Ba4Mg2PtAuSn4 (Imm2)

This crystal was modelled from Ba2MgAuSn2 (P-6m2) by replacing 50% of the Au by Cu in an ordered pattern, then replacing Cu by Pt.

Method
We optimised the atoms and lattice with plane-wave r2SCAN, keeping the symmetry. For comparison we relaxed it with the hybrid HSE06 and PBEsol.

Computing times, on virtual CPUs of a shared AMD EPYC server
Method | k-points | One run
r2SCAN | 6×6×6 | 2.2 min on 2 CPUs
PBEsol | 6×6×6 | 3.7 min on 1 CPU
r2SCAN+SOC | 6×6×6 | 2.1 min on 6 CPUs
HSE06 | 6×6×6 | 82 s on 16 CPUs
HSE12s | 6×6×6 | 89 s on 16 CPUs
One run is the wall time to compute the 12-atom cell from scratch, at fixed geometry with those k-points, plus any analysis of its bands, orbitals and charges, which differs between methods.

HSE06 tends to make a metal's bands too wide and its moments too large, so a GGA is often nearer to measurement. The density of states is a broadened average over interpolated bands, and can be 20% or more from the value at the Fermi level itself.

Properties
Formation energy (eV/atom): r2SCAN gives −0.691, HSE06 gives −0.650, PBEsol gives −0.605
Volume per atom (Å³): r2SCAN gives 33.31, HSE06 gives 33.33, PBEsol gives 31.74
Bulk modulus (GPa): PBEsol gives 36
Density of states within 0.4 eV of E_F (states/eV per atom): r2SCAN gives 0.67, HSE06 gives 0.58, PBEsol gives 0.76
Shear modulus (GPa): PBEsol gives 14
Debye temperature from elasticity (K): PBEsol gives 156

It has no band gap in r2SCAN. It has none in HSE06 or HSE12s either.

Stability
At 0 K, r2SCAN finds no imaginary vibration at the zone centre.

Structure
{"space_group": "Imm2 (No. 44)", "abc_angstrom": [4.822, 20.113, 8.244], "angles": [90, 90, 90], "sites": [["Mg", "4d", 0, 0.2481, 0.6689], ["Sn", "2b", 0.5, 0, 0.1803], ["Sn", "2a", 0, 0, 0.6508], ["Sn", "4d", 0, 0.2524, 0.3342], ["Ba", "4d", 0, 0.3804, 0.9996], ["Ba", "4d", 0, 0.1152, 0.0047], ["Pt", "2a", 0, 0, 0.3224], ["Au", "2b", 0, 0.5, 0.3318]]}